Computed properties of In3V2As3 (R32)

The starting structure is that of VGe3 (Pm-3n), with Ge replaced by equal parts of In and As in one ordered arrangement.

Structure relaxed by PBEsol in the program VASP. Also run on that structure: r2SCAN (VASP). Relaxed separately: the machine-learned potential PET-OMat-S.

Computing times, on virtual CPUs of a shared server
Method | k-points | One run
PBEsol (VASP) | 7×7×7 | 4.5 min on 1 CPU
r2SCAN (VASP) | 7×7×7 | 7.4 min on 4 CPUs
PET-OMat-S | n/a | under 1 s on 1 CPU
One run is the wall time to compute the 8-atom cell from scratch, at fixed geometry with those k-points, plus any analysis of its bands, orbitals and charges, which differs between methods.

A machine-learned potential finds that this structure, once disturbed, distorts and gains at least 236 meV per atom. The density of states is a broadened average over interpolated bands, and can be 20% or more from the value at the Fermi level itself. Bulk In3V2As3 was computed with parallel spins. At its relaxed geometry under PBEsol, the lower of two antiparallel starts ends about 85 meV per magnetic atom higher, and no other order was tried.

Formation energy (eV/atom): PBEsol gives 0.180, PET-OMat-S gives 0.203
Spin moment per atom (μB): PBEsol gives 0.53, r2SCAN gives 0.56
Volume per atom (Å³): PBEsol gives 19.18, PET-OMat-S gives 20.28
Density of states at E_F (states/eV per atom): PBEsol gives 0.51, r2SCAN gives 0.40

It has no band gap in PBEsol, and the states at the Fermi level are mainly V d.

At 0 K, PET-OMat-S finds it unstable, with imaginary vibration at the zone centre (down to 39i cm⁻¹). In PBEsol it is unstable against its elements.

{"space_group": "R32 (No. 155, hexagonal axes)", "abc_angstrom": [7.852, 7.852, 8.62], "angles": [90, 90, 120], "sites": [["V", "6c", 0, 0, 0.2759], ["As", "9e", 0, 0.7781, 0.5], ["In", "9d", 0, 0.237, 0]]}